Crystal record: Zr3NbMoWN6 (Cm)

This crystal was built from Zr3NbMo2N6 (Cm; itself made from MoN by substitution) by replacing 50% of the Mo by W in an ordered pattern.

r2SCAN: meta-GGA DFT (VASP), gave the structure
PBEsol: plane-wave DFT (VASP), relaxed for itself
MACE-MPA-0: machine-learned potential, relaxed for itself

Computing times, on virtual CPUs of a shared Intel Xeon server
Method | k-points | One run
r2SCAN (VASP) | 10×5×10 | not given
r2SCAN (GPAW) | 10×5×10 | 52 min on 8 CPUs
PBEsol (VASP) | 10×5×10 | not given
LAK (VASP) | 10×5×10 | not given
MACE-MPA-0 | n/a | under 1 s on 1 CPU
One run is the wall time to compute the 12-atom cell from scratch, at fixed geometry with those k-points, plus any analysis of its bands, orbitals and charges, which differs between methods.

The density of states is a broadened average over interpolated bands, and can be 20% or more from the value at the Fermi level itself.

Formation energy (eV/atom): r2SCAN gives −1.155, PBEsol gives −1.163, MACE-MPA-0 gives −0.945
Volume per atom (Å³): r2SCAN gives 11.49, PBEsol gives 11.18, MACE-MPA-0 gives 11.56
Bulk modulus (GPa): MACE-MPA-0 gives 275
Density of states within 0.4 eV of E_F (states/eV per atom): r2SCAN gives 0.27, PBEsol gives 0.38

It has no band gap in r2SCAN.

At 0 K, MACE-MPA-0 finds a vibration that is very soft or unstable. Its r2SCAN energy of mixing from Zr3NbMo2N6 and Zr3NbW2N6 in the Cm structure is +10 meV/atom.

{"space_group": "Cm (No. 8)", "abc_angstrom": [15.503, 3.094, 5.748], "angles": [90, 90.18, 90], "sites": [["N", "2a", 0.4487, 0, 0.2384], ["N", "2a", 0.5517, 0, 0.7547], ["N", "2a", 0.7803, 0, 0.2579], ["N", "2a", 0.8861, 0, 0.7729], ["N", "2a", 0.1147, 0, 0.2396], ["N", "2a", 0.2195, 0, 0.7404], ["Zr", "2a", 0.0042, 0, 0.9994], ["Zr", "2a", 0.3473, 0, 0.5073], ["Zr", "2a", 0.6545, 0, 0.4934], ["Nb", "2a", 0.3165, 0, 0.0068], ["W", "2a", 0.9987, 0, 0.4985], ["Mo", "2a", 0.6777, 0, 0.9906]]}